Crystal record: Be3CdZn2Te6 (P3m1)

The starting structure is that of ZnTe (P6_3mc), with 1/2 of the Zn replaced by Be and 1/6 of the Zn replaced by Cd in one ordered arrangement.

Method
r2SCAN: meta-GGA DFT (our DFT code), gave the structure
G0W0@HSE06: many-body GW (VASP), at the r2SCAN geometry

Computing times, on virtual CPUs of a shared AMD EPYC server
Method | k-points | One run
r2SCAN (our DFT code) | 7×7×1 | 77 s on 1 CPU
r2SCAN+D3(BJ)-ATM (our DFT code) | 7×7×1 | 39 s on 1 CPU
OFR2 (VASP) | 7×7×1 | not given
PBE0 (VASP) | 4×4×1 | not given
HSE06 (our DFT code) | 4×4×1 | 88 s on 1 CPU
G0W0@HSE06 (VASP) | 3×3×1 | not given
evGW0@PBEsol (VASP) | 3×3×1 | not given
One run is the wall time to compute the 12-atom cell from scratch, at fixed geometry with those k-points, plus any analysis of its bands, orbitals and charges, which differs between methods.

The G0W0@HSE06 k-mesh misses a band edge, which was reached by a step of 0.08 eV along the r2SCAN bands. Spin-orbit coupling is left out of the properties listed below, though the crystal holds Te. For the thermal conductivity, force constants were fitted to randomly displaced supercells, with k-meshes of their own, for the phonons' Boltzmann equation with three-phonon, four-phonon and isotope scattering. The crystal is perfect, ordered and at its 0 K volume, and conduction and scattering by electrons are left out. With r2SCAN or PBEsol, half of about 90 measured crystals came within a fifth and nine in ten within a factor of 2, not counting the softest and most anharmonic, for which no value is given. A random alloy can conduct several times less than an ordered one, and tens of times less if its masses differ widely. A learned potential lacks long-range dipole forces, and is typically 10 to 25% from DFT.

Structure
The crystal is trigonal, P3m1 (No. 156), with a = 4.188 Å, c = 21.008 Å. Its sites are Be 1a (0, 0, 0.0137), 1b (1/3, 2/3, 0.1682), 1b (1/3, 2/3, 0.4936); Zn 1a (0, 0, 0.3318), 1a (0, 0, 0.6569); Cd 1b (1/3, 2/3, 0.8440); Te 1a (0, 0, 0.1311), 1b (1/3, 2/3, 0.2847), 1a (0, 0, 0.4571), 1b (1/3, 2/3, 0.6104), 1a (0, 0, 0.7814), 1b (1/3, 2/3, 0.9772).

Stability
At 0 K, r2SCAN finds no imaginary vibration at the zone centre, though PBEsol in our DFT code finds a vibration that is very soft or unstable.

Properties
Band gap (eV): r2SCAN gives 1.68, G0W0@HSE06 gives 2.38
Formation energy (eV/atom): r2SCAN gives −0.454
Volume per atom (Å³): r2SCAN gives 26.60
Mean lattice thermal conductivity at 300 K (W/(m K)): r2SCAN gives 7.66

In r2SCAN the gap is indirect; the valence edge is mainly Te p. The self-consistent evGW0@PBEsol in the program VASP gives a band gap of 2.10 eV. The machine-learned potential PET-OMat-S disagrees on the mean lattice thermal conductivity at 300 K, giving 4.75 W/(m K). PBEsol in our DFT code disagrees on the formation energy, giving −0.315 eV/atom.